Relaxed structures: Ba2Ga7Sn

One point defect at a time was put into Ba2Ga7Sn: Ga vacancy (site 3 of 5); Ba vacancy; Ga interstitial. The perfect cell has 30 atoms. Its lattice was held, and the atoms relaxed.

Ba2Ga7Sn (P-4m2), relaxed in PBEsol:
{"group": "P-4m2", "cell": {"a": 4.634, "c": 10.647}, "sites": [["Ba", "2g", 0, 0.5, 0.7583], ["Ga", "1a", 0, 0, 0], ["Ga", "1b", 0.5, 0.5, 0], ["Ga", "1c", 0.5, 0.5, 0.5], ["Ga", "2g", 0, 0.5, 0.122], ["Ga", "2g", 0, 0.5, 0.3612], ["Sn", "1d", 0, 0, 0.5]]}

A neutral Ga vacancy (site 3 of 5) in Ba2Ga7Sn (P-4m2), 30-atom cell, relaxed in r2SCAN:
{"group": "C222", "cell": {"a": 6.613, "b": 19.839, "c": 10.773}, "sites": [["Ba", "4k", 0.25, 0.25, 0.7588], ["Ba", "8l", 0.2452, 0.4166, 0.2426], ["Ga", "2a", 0, 0, 0], ["Ga", "2b", 0, 0.5, 0], ["Ga", "4g", 0, 0.1666, 0], ["Ga", "4g", 0, 0.3334, 0], ["Ga", "4h", 0, 0.1686, 0.5], ["Ga", "4k", 0.25, 0.25, 0.123], ["Ga", "4k", 0.25, 0.25, 0.3644], ["Ga", "8l", 0.226, 0.0891, 0.6386], ["Ga", "8l", 0.2484, 0.0835, 0.8772], ["Sn", "2d", 0, 0, 0.5], ["Sn", "4h", 0, 0.3379, 0.5]]}

A neutral Ga vacancy (site 3 of 5) in Ba2Ga7Sn (P-4m2), 30-atom cell, relaxed in PBEsol:
{"group": "C222", "cell": {"a": 6.554, "b": 19.661, "c": 10.647}, "sites": [["Ba", "4k", 0.25, 0.25, 0.7578], ["Ba", "8l", 0.2464, 0.4165, 0.2422], ["Ga", "2a", 0, 0, 0], ["Ga", "2b", 0, 0.5, 0], ["Ga", "4g", 0, 0.1667, 0], ["Ga", "4g", 0, 0.3331, 0], ["Ga", "4h", 0, 0.1681, 0.5], ["Ga", "4k", 0.25, 0.25, 0.123], ["Ga", "4k", 0.25, 0.25, 0.364], ["Ga", "8l", 0.2308, 0.0874, 0.6391], ["Ga", "8l", 0.2495, 0.0835, 0.8774], ["Sn", "2d", 0, 0, 0.5], ["Sn", "4h", 0, 0.3379, 0.5]]}

A neutral Ba vacancy in Ba2Ga7Sn (P-4m2), 30-atom cell, relaxed in r2SCAN:
29
Lattice="4.6761 4.6761 0 -4.6761 9.3522 0 0 0 10.7726" pbc="T T T"
Ga -2.338 7.014 -0.001
Ga -0.008 0.089 0.068
Ga 2.251 2.349 0.066
Ga 0.008 4.587 0.068
Ga 2.425 7.003 0.066
Ga -2.327 4.652 1.322
Ga 2.338 4.676 1.34
Ga -2.35 9.376 1.322
Ba 0.004 6.999 2.589
Ba -0.004 11.706 2.589
Ga 2.338 4.676 3.85
Ga 2.354 9.289 3.871
Ga -2.354 9.415 3.871
Sn -0.007 0.059 5.328
Ga 2.31 2.352 5.344
Sn 0.007 4.617 5.328
Ga 2.366 7.001 5.344
Ga -2.338 7.014 5.374
Sn 0 9.352 5.389
Ga 0 2.338 6.883
Ga 0.013 6.977 6.873
Ga -0.013 11.727 6.873
Ba -2.336 4.674 8.181
Ba 2.338 4.676 8.184
Ba -2.34 9.354 8.181
Ga 0 2.338 9.425
Ga 0.027 6.983 9.472
Ga -0.027 11.721 9.472
Ga 0 9.352 10.765

A neutral Ba vacancy in Ba2Ga7Sn (P-4m2), 30-atom cell, relaxed in PBEsol:
29
Lattice="4.6341 4.6341 0 -4.6341 9.2681 0 0 0 10.6467" pbc="T T T"
Ga -0.004 0.075 0.062
Ga 2.244 2.324 0.06
Ga 0.004 4.559 0.062
Ga 2.39 6.944 0.06
Ga 2.317 4.634 1.313
Ga -2.322 9.283 1.298
Ga 2.322 9.254 1.298
Ba 0.003 6.938 2.561
Ba -0.003 11.598 2.561
Ga 2.317 4.634 3.804
Ga 2.327 9.214 3.823
Ga -2.327 9.323 3.823
Sn -0.005 0.051 5.27
Ga 2.299 2.33 5.289
Sn 0.005 4.583 5.27
Ga 2.335 6.938 5.289
Ga -2.317 6.951 5.312
Sn 0 9.268 5.331
Ga 0 2.317 6.809
Ga 0.01 6.914 6.803
Ga -0.01 11.622 6.803
Ba -2.313 4.63 8.084
Ba 2.317 4.634 8.087
Ba -2.321 9.273 8.084
Ga 0 2.317 9.32
Ga 0.027 6.92 9.364
Ga -0.027 11.616 9.364
Ga -2.317 6.951 10.641
Ga 0 9.268 10.634

A neutral Ga interstitial in Ba2Ga7Sn (P-4m2), 30-atom cell, relaxed in r2SCAN:
31
Lattice="4.6761 4.6761 0 -4.6761 9.3522 0 0 0 10.7726" pbc="T T T"
Ga -2.278 7.108 0.024
Ga 0.046 9.434 0.038
Ga 3.304 5.682 0.557
Ga 1.759 4.122 1.367
Ga -2.402 4.972 1.476
Ga -2.102 9.307 1.493
Ba 0.139 7.016 2.598
Ba -0.046 11.832 2.583
Ba -0.071 2.309 3.037
Ga 2.251 4.604 3.932
Ga -2.291 4.766 3.995
Ga -2.344 9.381 4.015
Sn 4.58 4.606 5.448
Ga 2.272 7.007 5.442
Ga -2.313 7.078 5.388
Sn 0.034 9.419 5.351
Ga 2.343 2.375 5.48
Sn 0.035 4.76 5.493
Ga -0.065 2.317 6.862
Ga 0.033 7.107 6.894
Ga 0.006 11.705 6.91
Ba -2.337 4.822 8.002
Ba -2.262 9.376 7.982
Ba 2.299 4.663 8.306
Ga -0.004 2.37 9.454
Ga -0.005 7.07 9.469
Ga 0.002 11.7 9.482
Ga 2.273 7.702 10.666
Ga -4.035 9.307 10.664
Ga -0.266 4.729 10.75
Ga -2.337 11.439 10.756

A neutral Ga interstitial in Ba2Ga7Sn (P-4m2), 30-atom cell, relaxed in PBEsol:
31
Lattice="4.6341 4.6341 0 -4.6341 9.2681 0 0 0 10.6467" pbc="T T T"
Ga -2.27 7.027 0.017
Ga 0.031 9.339 0.036
Ga 3.287 5.65 0.653
Ga 1.706 4.048 1.308
Ga -2.391 4.911 1.477
Ga -2.103 9.21 1.489
Ba -0.054 11.726 2.544
Ba 0.137 6.948 2.556
Ba -0.038 2.314 3.068
Ga 2.262 4.604 3.825
Ga -2.245 4.707 3.961
Ga -2.348 9.303 3.975
Ga -2.291 7.011 5.324
Sn 0.03 9.335 5.269
Ga 2.336 2.377 5.419
Sn 4.522 4.565 5.399
Sn 0.084 4.736 5.439
Ga 2.26 6.949 5.381
Ga -0.052 2.309 6.796
Ga 0.026 7.06 6.818
Ga 0.019 11.587 6.834
Ba -2.312 4.771 7.882
Ba -2.246 9.293 7.868
Ba 2.297 4.64 8.262
Ga -0.019 7.012 9.346
Ga 0.003 2.356 9.356
Ga 0.007 11.579 9.359
Ga 2.233 7.619 10.508
Ga -4.021 9.203 10.506
Ga -0.296 4.705 10.6
Ga -2.3 11.302 10.606
